VCo2Ni (R-3m)

The starting structure is Materials Project mp-1102168.

VASP relaxed the atoms and the lattice in PBE, with PBE PAW potentials (V_pv, Co, Ni_pv), a 520 eV cutoff, Gaussian smearing of 0.1 eV and 6×6×6 k-points along the computed cell's own vectors. The spins are collinear and spin–orbit coupling is left out, so no moment has an orbital part. An atom's moment is the part within a sphere round it, so the atoms' moments needn't add up to the cell's. In a test, a search of spin orders like the one below ended with antiparallel spins for three in four known antiferromagnets, and with parallel ones for seven in eight ferromagnets.

Computing times, on virtual CPUs of a shared server
Method | k-points | Work | Runs | Total CPU time
PBE (VASP) | 6×6×6 | 1 cell of 24 atoms, relaxed | 8 | 17 h
A total includes any relaxation, mostly from another method's geometry, and further runs for band edges, spin states, other properties or references, whose cells and meshes can differ.

The PBE formation energy is against the pure elements, each relaxed by the same method, and has no fitted corrections. In a test on known compounds, such values lay typically 0.05 eV per atom from measured enthalpies, and over 0.18 in one case of ten. It doesn't show whether the crystal is stable against other compounds.

The crystal is trigonal (R-3m). Its 24-atom cell in JSON:
{"lattice_angstrom": [[-5.0088, 0.0, 0.0], [-2.5044, -4.3377, 0.0], [2.5044, -1.4459, 12.1046]], "species": ["V", "V", "V", "V", "V", "V", "Co", "Co", "Co", "Co", "Co", "Co", "Co", "Co", "Co", "Co", "Co", "Co", "Ni", "Ni", "Ni", "Ni", "Ni", "Ni"], "fractional": [[0.0, 0.0, 0.0], [0.7847, 0.6077, 0.177], [0.2153, 0.8923, 0.323], [0.0, 0.5, 0.5], [0.7847, 0.1077, 0.677], [0.2153, 0.3923, 0.823], [0.7186, 0.3849, 0.3337], [0.7186, 0.8965, 0.3337], [0.2302, 0.3849, 0.3337], [0.2814, 0.1151, 0.1663], [0.2814, 0.6035, 0.1663], [0.7698, 0.1151, 0.1663], [0.7186, 0.8849, 0.8337], [0.7186, 0.3965, 0.8337], [0.2302, 0.8849, 0.8337], [0.2814, 0.6151, 0.6663], [0.2814, 0.1035, 0.6663], [0.7698, 0.6151, 0.6663], [0.5, 0.0, 0.0], [0.0, 0.5, 0.0], [0.5, 0.5, 0.0], [0.5, 0.5, 0.5], [0.0, 0.0, 0.5], [0.5, 0.0, 0.5]]}

Spin moments in μB, in the same order of atoms:
PBE: 0.00 −0.24 −0.24 0.00 0.24 0.24 0.41 0.41 0.41 0.41 0.41 0.41 −0.41 −0.41 −0.41 −0.41 −0.41 −0.41 0.00 0.00 0.00 0.00 0.00 0.00

Net spin moment of the 24-atom cell: PBE gives 0.00 μB
Formation energy: PBE gives −0.203 eV/atom
Volume: PBE gives 10.96 Å³ per atom

In PBE the state given has antiparallel spins that cancel, and no gap or one of under 0.1 eV. Its spins started with sizes of 2.5 μB on V and 2.5 μB on Co. The cell was doubled to hold this order. The crystal was first relaxed from a start with parallel spins, and two other patterns of signs were then tried at that geometry. The lower lay 2 meV per atom of Co or V below the first state, so it was relaxed in its turn and is the one given. The first had no atom with a moment of 0.1 μB or more, with a net moment of 0.01 μB for this cell. So small a difference leaves the true order open. The relaxation kept the symmetry of the atoms and their starting spins. Any distortions of under 0.02 Å were then averaged out.